Relaxed structures: FeCu8

Films of FeCu8 with (001) faces were cut to different thicknesses. Each has the bulk's composition, and bare surfaces. The in-plane lattice was held at the bulk's, and all atoms relaxed.

FeCu8 (I4/mmm), spin-polarized, not the ground state, relaxed in r2SCAN:
{"group": "I4/mmm", "cell": {"a": 7.654, "c": 3.56}, "sites": [["Cu", "8h", 0.1668, 0.1668, 0.5], ["Cu", "8i", 0, 0.334, 0], ["Fe", "2a", 0, 0, 0]]}

The (001) surface of FeCu8 (I4/mmm), 3.5 Å film, spin-polarized, not the ground state, relaxed in r2SCAN:
18
Lattice="7.6533 0 0 0 7.6533 0 0 0 14.7739" pbc="T T F"
Fe 3.827 3.827 6.402
Cu 3.827 1.264 6.55
Cu 1.264 3.827 6.55
Cu 6.39 3.827 6.55
Cu 3.827 6.39 6.55
Cu 1.264 1.264 6.559
Cu 6.39 1.264 6.559
Cu 1.264 6.39 6.559
Cu 6.39 6.39 6.559
Cu 2.563 0 8.224
Cu 5.09 0 8.224
Cu 0 2.563 8.224
Cu 2.563 2.563 8.215
Cu 5.09 2.563 8.215
Cu 0 5.09 8.224
Cu 2.563 5.09 8.215
Cu 5.09 5.09 8.215
Fe 0 0 8.372

The (001) surface of FeCu8 (I4/mmm), 3.5 Å film, spin-polarized, not the ground state, relaxed in PBEsol:
18
Lattice="7.5945 0 0 0 7.5945 0 0 0 14.7739" pbc="T T F"
Cu 1.266 1.266 6.521
Cu 6.328 1.266 6.521
Cu 1.266 6.328 6.521
Cu 6.328 6.328 6.521
Cu 3.797 1.272 6.553
Cu 1.272 3.797 6.553
Fe 3.797 3.797 6.565
Cu 6.323 3.797 6.553
Cu 3.797 6.323 6.553
Fe 0 0 8.209
Cu 2.525 0 8.221
Cu 5.069 0 8.221
Cu 0 2.525 8.221
Cu 0 5.069 8.221
Cu 2.531 2.531 8.253
Cu 5.064 2.531 8.253
Cu 2.531 5.064 8.253
Cu 5.064 5.064 8.253

The (001) surface of FeCu8 (I4/mmm), 5.3 Å film, spin-polarized, not the ground state, relaxed in r2SCAN:
27
Lattice="7.6533 0 0 0 7.6533 0 0 0 16.5478" pbc="T T F"
Fe 3.827 3.827 6.437
Cu 1.278 1.278 6.512
Cu 6.375 1.278 6.512
Cu 1.278 6.375 6.512
Cu 6.375 6.375 6.512
Cu 3.827 1.266 6.564
Cu 1.266 3.827 6.564
Cu 6.388 3.827 6.564
Cu 3.827 6.388 6.564
Fe 0 0 8.274
Cu 2.534 0 8.274
Cu 5.119 0 8.274
Cu 0 2.534 8.274
Cu 2.554 2.554 8.274
Cu 5.099 2.554 8.274
Cu 0 5.119 8.274
Cu 2.554 5.099 8.274
Cu 5.099 5.099 8.274
Cu 1.278 1.278 10.036
Cu 3.827 1.266 9.984
Cu 6.375 1.278 10.036
Cu 1.266 3.827 9.984
Cu 6.388 3.827 9.984
Cu 1.278 6.375 10.036
Cu 3.827 6.388 9.984
Cu 6.375 6.375 10.036
Fe 3.827 3.827 10.111

The (001) surface of FeCu8 (I4/mmm), 5.3 Å film, spin-polarized, not the ground state, relaxed in PBEsol:
27
Lattice="7.5945 0 0 0 7.5945 0 0 0 16.5478" pbc="T T F"
Cu 1.262 1.262 6.529
Cu 3.797 1.266 6.546
Cu 6.333 1.262 6.529
Cu 1.266 3.797 6.546
Fe 3.797 3.797 6.507
Cu 6.328 3.797 6.546
Cu 1.262 6.333 6.529
Cu 3.797 6.328 6.546
Cu 6.333 6.333 6.529
Fe 0 0 8.274
Cu 2.525 0 8.274
Cu 5.07 0 8.274
Cu 0 2.525 8.274
Cu 2.534 2.534 8.274
Cu 5.061 2.534 8.274
Cu 0 5.07 8.274
Cu 2.534 5.061 8.274
Cu 5.061 5.061 8.274
Cu 1.262 1.262 10.019
Cu 3.797 1.266 10.002
Cu 6.333 1.262 10.019
Cu 1.266 3.797 10.002
Fe 3.797 3.797 10.041
Cu 6.328 3.797 10.002
Cu 1.262 6.333 10.019
Cu 3.797 6.328 10.002
Cu 6.333 6.333 10.019

The (001) surface of FeCu8 (I4/mmm), 7.1 Å film, spin-polarized, not the ground state, relaxed in r2SCAN:
36
Lattice="7.6533 0 0 0 7.6533 0 0 0 18.3218" pbc="T T F"
Fe 3.827 3.827 6.395
Cu 1.278 1.278 6.506
Cu 6.375 1.278 6.506
Cu 1.278 6.375 6.506
Cu 6.375 6.375 6.506
Cu 3.827 1.267 6.557
Cu 1.267 3.827 6.557
Cu 6.387 3.827 6.557
Cu 3.827 6.387 6.557
Fe 0 0 8.243
Cu 2.541 0 8.273
Cu 5.112 0 8.273
Cu 0 2.541 8.273
Cu 2.55 2.55 8.253
Cu 5.104 2.55 8.253
Cu 0 5.112 8.273
Cu 2.55 5.104 8.253
Cu 5.104 5.104 8.253
Cu 3.827 1.285 10.049
Cu 1.285 3.827 10.049
Cu 6.368 3.827 10.049
Cu 3.827 6.368 10.049
Cu 1.277 1.277 10.069
Cu 6.376 1.277 10.069
Fe 3.827 3.827 10.079
Cu 1.277 6.376 10.069
Cu 6.376 6.376 10.069
Cu 2.56 0 11.764
Cu 5.093 0 11.764
Cu 2.548 2.548 11.815
Cu 5.105 2.548 11.815
Cu 0 2.56 11.764
Cu 0 5.093 11.764
Cu 2.548 5.105 11.815
Cu 5.105 5.105 11.815
Fe 0 0 11.927

The (001) surface of FeCu8 (I4/mmm), 7.1 Å film, spin-polarized, not the ground state, relaxed in PBEsol:
36
Lattice="7.5945 0 0 0 7.5945 0 0 0 18.3218" pbc="T T F"
Cu 1.267 1.267 6.525
Cu 3.797 1.264 6.546
Cu 6.327 1.267 6.525
Cu 1.264 3.797 6.546
Fe 3.797 3.797 6.516
Cu 6.33 3.797 6.546
Cu 1.267 6.327 6.525
Cu 3.797 6.33 6.546
Cu 6.327 6.327 6.525
Fe 0 0 8.23
Cu 2.526 0 8.272
Cu 5.069 0 8.272
Cu 0 2.526 8.272
Cu 2.534 2.534 8.266
Cu 5.06 2.534 8.266
Cu 0 5.069 8.272
Cu 2.534 5.06 8.266
Cu 5.06 5.06 8.266
Cu 1.263 1.263 10.055
Cu 3.797 1.272 10.05
Cu 6.332 1.263 10.055
Cu 1.272 3.797 10.05
Fe 3.797 3.797 10.092
Cu 6.323 3.797 10.05
Cu 1.263 6.332 10.055
Cu 3.797 6.323 10.05
Cu 6.332 6.332 10.055
Fe 0 0 11.805
Cu 2.533 0 11.776
Cu 5.062 0 11.776
Cu 0 2.533 11.776
Cu 2.53 2.53 11.797
Cu 5.064 2.53 11.797
Cu 0 5.062 11.776
Cu 2.53 5.064 11.797
Cu 5.064 5.064 11.797
